Trigonal ScInGaN3 from first principles

ScInGaN3 was derived from ScInAlN3 (P-3m1; itself made from ScN by substitution) by replacing Al by Ga.

Method
We optimised the atoms and lattice with plane-wave PBE in VASP, keeping the symmetry. We then ran the hybrid HSE06 (VASP) on the result. For comparison we relaxed it with the machine-learned potential PET-OMAD-S.

Computing times, on virtual CPUs of a shared server
Method | k-points | One run
PBE (VASP) | 9×9×2 | 2.4 min on 1 CPU
r2SCAN (VASP) | 9×9×2 | 5.1 min on 2 CPUs
HSE06 (VASP) | 5×5×1 | 7.5 min on 4 CPUs
PET-OMAD-S | n/a | under 1 s on 1 CPU
One run is the wall time to compute the 12-atom cell from scratch, at fixed geometry with those k-points, plus any analysis of its bands, orbitals and charges, which differs between methods.

The HSE06 k-mesh misses a band edge, which was reached by a step of 0.40 eV along the PBE bands.

Properties
Property | Method and value
Band gap (eV) | PBE gives 0.93, HSE06 gives 2.09
Formation energy (eV/atom) | PBE gives −0.497, PET-OMAD-S gives −0.672
Volume per atom (Å³) | PBE gives 11.44, PET-OMAD-S gives 11.04
Bulk modulus (GPa) | PBE gives 185, PET-OMAD-S gives 189
Harmonic-mean electron mass (m_e) | PBE gives 0.299
Harmonic-mean hole mass (m_e) | PBE gives 0.66

In PBE the gap is indirect; the valence edge is mainly N p; the conduction edge is mainly Sc d and In s.

Stability
At 0 K, PBE finds no imaginary vibration at the zone centre.

Structure
data_ScInGaN3
_symmetry_space_group_name_H-M 'P-3m1'
_symmetry_Int_Tables_number 164
_cell_length_a 3.194
_cell_length_b 3.194
_cell_length_c 15.536
_cell_angle_alpha 90
_cell_angle_beta 90
_cell_angle_gamma 120
loop_
_atom_site_label
_atom_site_fract_x
_atom_site_fract_y
_atom_site_fract_z
N1 0 0 0
N2 0.6667 0.3333 0.1661
N3 0.3333 0.6667 0.3189
N4 0 0 0.5
Ga1 0 0 0.2428
Sc1 0.3333 0.6667 0.0842
In1 0.6667 0.3333 0.4106